Magnetic moments of NaAg3Fe4F12 (Pm)

The starting structure is that of KNa3Mg4F12 (Pm), with Mg replaced by Fe, Na replaced by Ag, and K replaced by Na.

Method
VASP relaxed the atoms and the lattice in PBE+U, with PBE PAW potentials (F, Na_pv, Fe_pv, Ag), a 520 eV cutoff, Gaussian smearing of 0.05 eV, U = 5.3 eV on Fe d and 4×3×4 k-points along the computed cell's own vectors. r2SCAN was run once at that geometry, with no U, from the same starting spins. The spins are collinear and spin–orbit coupling is left out, so no moment has an orbital part. An atom's moment is the part within a sphere round it, so the atoms' moments needn't add up to the cell's. In a test, such moments on V to Ni lay typically 0.2 to 0.4 μB from measured ordered moments. In a test, a search of spin orders like the one below ended with antiparallel spins for three in four known antiferromagnets, and with parallel ones for seven in eight ferromagnets.

Computing times, on virtual CPUs of a shared Intel Xeon server
Method | k-points | Work | Runs | Total CPU time
PBE+U (VASP) | 4×3×4 | 1 cell of 20 atoms, relaxed | 7 | 22 h
r2SCAN (VASP) | 4×3×4 | 1 cell of 20 atoms, fixed geometry | 1 | 12 h
A total includes any relaxation, mostly from another method's geometry, and further runs for band edges, spin states, other properties or references, whose cells and meshes can differ.

The PBE+U formation energy is against the pure elements, each relaxed by the same method but with no U on Fe. It includes the fitted corrections of Wang et al. (2021) that the Materials Project uses: −0.462 eV for each F and −2.256 eV for each Fe. In a test on known compounds, such values lay typically 0.05 eV per atom from measured enthalpies, and over 0.18 in one case of ten. It doesn't show whether the crystal is stable against other compounds.

Structure
The crystal is monoclinic (Pm). Its 20-atom cell in JSON:
{"lattice_angstrom": [[5.6856, 0.0, -0.0019], [0.0, 8.2046, 0.0], [-0.0228, 0.0, 5.7608]], "species": ["F", "F", "F", "F", "F", "F", "F", "F", "F", "F", "F", "F", "Na", "Fe", "Fe", "Fe", "Fe", "Ag", "Ag", "Ag"], "fractional": [[0.2081, 0.3058, 0.2227], [0.3074, 0.6929, 0.7075], [0.8016, 0.7985, 0.7857], [0.6983, 0.2049, 0.2855], [0.8016, 0.2015, 0.7857], [0.6983, 0.7951, 0.2855], [0.2081, 0.6942, 0.2227], [0.3074, 0.3071, 0.7075], [0.5916, 0.5, 0.0432], [0.8892, 0.5, 0.5331], [0.4063, 0.0, 0.9674], [0.0918, 0.0, 0.4691], [0.4867, 0.5, 0.4493], [0.0004, 0.2529, 0.5005], [0.4984, 0.7484, 0.9964], [0.0004, 0.7471, 0.5005], [0.4984, 0.2516, 0.9964], [0.0067, 0.5, 0.9579], [0.5114, 0.0, 0.5383], [0.9878, 0.0, 0.0448]]}

Spin moments in μB, in the same order of atoms:
PBE+U: 0.01 0.01 −0.01 −0.01 0.01 0.01 −0.01 −0.01 0.00 0.00 0.00 0.00 0.00 3.77 3.77 −3.77 −3.77 0.00 0.00 0.00
r2SCAN: 0.02 0.02 −0.02 −0.02 0.02 0.02 −0.02 −0.02 0.00 0.00 0.00 0.00 0.00 3.68 3.69 −3.68 −3.68 0.00 0.00 0.00

Results
Net spin moment of the 20-atom cell: PBE+U gives 0.00 μB, r2SCAN gives 0.00 μB
Formation energy: PBE+U gives −2.212 eV/atom
Volume: PBE+U gives 13.44 Å³ per atom

In PBE+U the state given has antiparallel spins that cancel, and a gap at the computed k-points. Its spins started with sizes of 5 μB on Fe. The crystal was first relaxed from a start with parallel spins, and two other patterns of signs were then tried at that geometry. The lower lay 16 meV per atom of Fe below the first state, so it was relaxed in its turn and is the one given. The first had parallel spins, with a net moment of 16.00 μB for this cell. An order that wasn't tried may lie lower. The relaxation kept the symmetry of the atoms and their starting spins. Any distortions of under 0.02 Å were then averaged out.